Relaxed structures: VMo3Ga2C2

One point defect at a time was put into VMo3Ga2C2: Ga-on-V antisite; Mo-on-V antisite; C-on-Ga antisite (next to 6 Ga and 6 Mo). The perfect cell has 32 atoms. Its lattice was held, and the atoms relaxed.

VMo3Ga2C2 (P3m1), relaxed in PBEsol:
{"group": "P3m1", "cell": {"a": 2.994, "c": 13.016}, "sites": [["C", "1c", "2/3", "1/3", 0.4119], ["C", "1c", "2/3", "1/3", 0.9216], ["Ga", "1a", 0, 0, 0.666], ["Ga", "1b", "1/3", "2/3", 0.158], ["Mo", "1a", 0, 0, 0.3207], ["Mo", "1b", "1/3", "2/3", 0.5033], ["Mo", "1b", "1/3", "2/3", 0.8297], ["V", "1a", 0, 0, 0.001]]}

VMo3Ga2C2 (P3m1), relaxed in r2SCAN+D3(BJ)+SOC:
{"group": "P3m1", "cell": {"a": 3.001, "c": 12.998}, "sites": [["C", "1c", "2/3", "1/3", 0.4118], ["C", "1c", "2/3", "1/3", 0.922], ["Ga", "1a", 0, 0, 0.6661], ["Ga", "1b", "1/3", "2/3", 0.1579], ["Mo", "1a", 0, 0, 0.32], ["Mo", "1b", "1/3", "2/3", 0.5039], ["Mo", "1b", "1/3", "2/3", 0.8289], ["V", "1a", 0, 0, 0.0015]]}

A neutral Ga-on-V antisite in VMo3Ga2C2 (P3m1), 32-atom cell, relaxed in r2SCAN:
{"group": "P3m1", "cell": {"a": 6.035, "c": 13.037}, "sites": [["C", "1b", "1/3", "2/3", 0.4117], ["C", "1b", "1/3", "2/3", 0.9203], ["C", "3d", 0.3324, 0.1662, 0.4128], ["C", "3d", 0.3335, 0.1667, 0.9194], ["Ga", "1a", 0, 0, 0.0192], ["Ga", "1a", 0, 0, 0.6648], ["Ga", "1c", "2/3", "1/3", 0.1567], ["Ga", "3d", 0.0026, 0.5013, 0.6647], ["Ga", "3d", 0.1734, 0.3467, 0.1626], ["Mo", "1a", 0, 0, 0.3211], ["Mo", "1c", "2/3", "1/3", 0.5042], ["Mo", "1c", "2/3", "1/3", 0.8253], ["Mo", "3d", 0.1642, 0.3285, 0.8279], ["Mo", "3d", 0.1676, 0.3353, 0.5029], ["Mo", "3d", 0.5011, 0.0023, 0.3223], ["V", "3d", 0.5031, 0.0062, 0.9957]]}

A neutral Ga-on-V antisite in VMo3Ga2C2 (P3m1), 32-atom cell, relaxed in PBEsol:
{"group": "P3m1", "cell": {"a": 5.989, "c": 13.016}, "sites": [["C", "1b", "1/3", "2/3", 0.4119], ["C", "1b", "1/3", "2/3", 0.9202], ["C", "3d", 0.3323, 0.1662, 0.4128], ["C", "3d", 0.3331, 0.1665, 0.919], ["Ga", "1a", 0, 0, 0.0187], ["Ga", "1a", 0, 0, 0.665], ["Ga", "1c", "2/3", "1/3", 0.1566], ["Ga", "3d", 0.002, 0.501, 0.6648], ["Ga", "3d", 0.1732, 0.3464, 0.1625], ["Mo", "1a", 0, 0, 0.321], ["Mo", "1c", "2/3", "1/3", 0.504], ["Mo", "1c", "2/3", "1/3", 0.8259], ["Mo", "3d", 0.1647, 0.3294, 0.828], ["Mo", "3d", 0.1675, 0.3351, 0.5031], ["Mo", "3d", 0.5011, 0.0022, 0.3224], ["V", "3d", 0.5031, 0.0063, 0.996]]}

A neutral Ga-on-V antisite in VMo3Ga2C2 (P3m1), 32-atom cell, relaxed in r2SCAN+D3(BJ)+SOC:
{"group": "P3m1", "cell": {"a": 6.001, "c": 12.998}, "sites": [["C", "1b", "1/3", "2/3", 0.4117], ["C", "1b", "1/3", "2/3", 0.9206], ["C", "3d", 0.3323, 0.1662, 0.4127], ["C", "3d", 0.3333, 0.1667, 0.9197], ["Ga", "1a", 0, 0, 0.0193], ["Ga", "1a", 0, 0, 0.6649], ["Ga", "1c", "2/3", "1/3", 0.1564], ["Ga", "3d", 0.0025, 0.5012, 0.6649], ["Ga", "3d", 0.1734, 0.3467, 0.1621], ["Mo", "1a", 0, 0, 0.3203], ["Mo", "1c", "2/3", "1/3", 0.5046], ["Mo", "1c", "2/3", "1/3", 0.8252], ["Mo", "3d", 0.1643, 0.3287, 0.8276], ["Mo", "3d", 0.1676, 0.3352, 0.5035], ["Mo", "3d", 0.5011, 0.0023, 0.3216], ["V", "3d", 0.503, 0.006, 0.9965]]}

A neutral Mo-on-V antisite in VMo3Ga2C2 (P3m1), 32-atom cell, relaxed in r2SCAN:
{"group": "P3m1", "cell": {"a": 6.035, "c": 13.037}, "sites": [["C", "1c", "2/3", "1/3", 0.4126], ["C", "1c", "2/3", "1/3", 0.9211], ["C", "3d", 0.1629, 0.3257, 0.9196], ["C", "3d", 0.167, 0.3339, 0.4124], ["Ga", "1a", 0, 0, 0.159], ["Ga", "1b", "1/3", "2/3", 0.6657], ["Ga", "3d", 0.336, 0.168, 0.6655], ["Ga", "3d", 0.5039, 0.0079, 0.1599], ["Mo", "1a", 0, 0, 0.504], ["Mo", "1a", 0, 0, 0.8258], ["Mo", "1b", "1/3", "2/3", 0.0056], ["Mo", "1b", "1/3", "2/3", 0.3205], ["Mo", "3d", 0.0007, 0.5003, 0.5034], ["Mo", "3d", 0.3329, 0.1665, 0.3218], ["Mo", "3d", 0.5006, 0.0012, 0.8288], ["V", "3d", 0.3344, 0.1672, 0.0002]]}

A neutral Mo-on-V antisite in VMo3Ga2C2 (P3m1), 32-atom cell, relaxed in PBEsol:
{"group": "P3m1", "cell": {"a": 5.989, "c": 13.016}, "sites": [["C", "1b", "1/3", "2/3", 0.4125], ["C", "1b", "1/3", "2/3", 0.9209], ["C", "3d", 0.3328, 0.1664, 0.4124], ["C", "3d", 0.3403, 0.1702, 0.9193], ["Ga", "1a", 0, 0, 0.6657], ["Ga", "1c", "2/3", "1/3", 0.1587], ["Ga", "3d", 0.0022, 0.5011, 0.6656], ["Ga", "3d", 0.1704, 0.3408, 0.1598], ["Mo", "1a", 0, 0, 0.0054], ["Mo", "1a", 0, 0, 0.3207], ["Mo", "1c", "2/3", "1/3", 0.5039], ["Mo", "1c", "2/3", "1/3", 0.8262], ["Mo", "3d", 0.1664, 0.3328, 0.5035], ["Mo", "3d", 0.1673, 0.3346, 0.829], ["Mo", "3d", 0.5002, 0.0003, 0.3217], ["V", "3d", 0.0009, 0.5004, 0.0003]]}

A neutral Mo-on-V antisite in VMo3Ga2C2 (P3m1), 32-atom cell, relaxed in r2SCAN+D3(BJ)+SOC:
{"group": "P3m1", "cell": {"a": 6.001, "c": 12.998}, "sites": [["C", "1c", "2/3", "1/3", 0.4125], ["C", "1c", "2/3", "1/3", 0.9212], ["C", "3d", 0.1628, 0.3257, 0.9198], ["C", "3d", 0.167, 0.334, 0.4123], ["Ga", "1a", 0, 0, 0.1586], ["Ga", "1b", "1/3", "2/3", 0.6658], ["Ga", "3d", 0.3361, 0.168, 0.6657], ["Ga", "3d", 0.5042, 0.0084, 0.1596], ["Mo", "1a", 0, 0, 0.5047], ["Mo", "1a", 0, 0, 0.8253], ["Mo", "1b", "1/3", "2/3", 0.0063], ["Mo", "1b", "1/3", "2/3", 0.3195], ["Mo", "3d", 0.0007, 0.5004, 0.504], ["Mo", "3d", 0.3329, 0.1664, 0.3211], ["Mo", "3d", 0.5005, 0.001, 0.8283], ["V", "3d", 0.3344, 0.1672, 0.0008]]}

A neutral C-on-Ga antisite (next to 6 Ga and 6 Mo) in VMo3Ga2C2 (P3m1), 32-atom cell, relaxed in r2SCAN:
{"group": "P3m1", "cell": {"a": 6.035, "c": 13.037}, "sites": [["C", "1a", 0, 0, 0.5999], ["C", "1b", "1/3", "2/3", 0.4181], ["C", "1b", "1/3", "2/3", 0.9197], ["C", "3d", 0.3331, 0.1665, 0.4131], ["C", "3d", 0.3356, 0.1678, 0.9223], ["Ga", "1c", "2/3", "1/3", 0.1601], ["Ga", "3d", 0.0027, 0.5013, 0.6689], ["Ga", "3d", 0.1696, 0.3393, 0.1599], ["Mo", "1a", 0, 0, 0.3171], ["Mo", "1c", "2/3", "1/3", 0.5058], ["Mo", "1c", "2/3", "1/3", 0.8272], ["Mo", "3d", 0.0091, 0.5046, 0.3272], ["Mo", "3d", 0.1585, 0.317, 0.5095], ["Mo", "3d", 0.1663, 0.3327, 0.8309], ["V", "1a", 0, 0, 0.0029], ["V", "3d", 0.0008, 0.5004, 0.0008]]}

A neutral C-on-Ga antisite (next to 6 Ga and 6 Mo) in VMo3Ga2C2 (P3m1), 32-atom cell, relaxed in PBEsol:
{"group": "P3m1", "cell": {"a": 5.989, "c": 13.016}, "sites": [["C", "1a", 0, 0, 0.6036], ["C", "1b", "1/3", "2/3", 0.4187], ["C", "1b", "1/3", "2/3", 0.9195], ["C", "3d", 0.3321, 0.1661, 0.4134], ["C", "3d", 0.3349, 0.1675, 0.9215], ["Ga", "1c", "2/3", "1/3", 0.1599], ["Ga", "3d", 0.1691, 0.3383, 0.1596], ["Ga", "3d", 0.5001, 0.0002, 0.6687], ["Mo", "1a", 0, 0, 0.3179], ["Mo", "1c", "2/3", "1/3", 0.5051], ["Mo", "1c", "2/3", "1/3", 0.8281], ["Mo", "3d", 0.0086, 0.5043, 0.3271], ["Mo", "3d", 0.1588, 0.3175, 0.5099], ["Mo", "3d", 0.1666, 0.3331, 0.8303], ["V", "1a", 0, 0, 0.002], ["V", "3d", 0.0008, 0.5004, 0.0007]]}

A neutral C-on-Ga antisite (next to 6 Ga and 6 Mo) in VMo3Ga2C2 (P3m1), 32-atom cell, relaxed in r2SCAN+D3(BJ)+SOC:
{"group": "P3m1", "cell": {"a": 6.001, "c": 12.998}, "sites": [["C", "1a", 0, 0, 0.6022], ["C", "1b", "1/3", "2/3", 0.4183], ["C", "1b", "1/3", "2/3", 0.9193], ["C", "3d", 0.3327, 0.1664, 0.4133], ["C", "3d", 0.3355, 0.1678, 0.9223], ["Ga", "1c", "2/3", "1/3", 0.1598], ["Ga", "3d", 0.002, 0.501, 0.6689], ["Ga", "3d", 0.1697, 0.3393, 0.1596], ["Mo", "1a", 0, 0, 0.3167], ["Mo", "1c", "2/3", "1/3", 0.5064], ["Mo", "1c", "2/3", "1/3", 0.8268], ["Mo", "3d", 0.009, 0.5045, 0.3265], ["Mo", "3d", 0.1588, 0.3176, 0.5104], ["Mo", "3d", 0.1659, 0.3319, 0.8299], ["V", "1a", 0, 0, 0.0032], ["V", "3d", 0.001, 0.5005, 0.0011]]}
